Relaxed structures: Ca4Te3Se

In Ca4Te3Se, every Ca atom was replaced by Zn, Ge, Sr or Cd. Each began in the structure of Ca4Te3Se, and the atoms and the lattice relaxed within its symmetry.

Zn4Te3Se (Pm-3m), unstable to distortion according to a learned potential, relaxed in PBEsol (VASP):
{"group": "Pm-3m", "cell": {"a": 5.577}, "sites": [["Se", "1b", 0.5, 0.5, 0.5], ["Te", "3d", 0, 0, 0.5], ["Zn", "1a", 0, 0, 0], ["Zn", "3c", 0, 0.5, 0.5]]}

Sr4Te3Se (Pm-3m), held on the lattice of Ca4Te3Se, relaxed in PBEsol (VASP):
{"group": "Pm-3m", "cell": {"a": 6.206}, "sites": [["Se", "1b", 0.5, 0.5, 0.5], ["Sr", "1a", 0, 0, 0], ["Sr", "3c", 0, 0.5, 0.5], ["Te", "3d", 0, 0, 0.5]]}
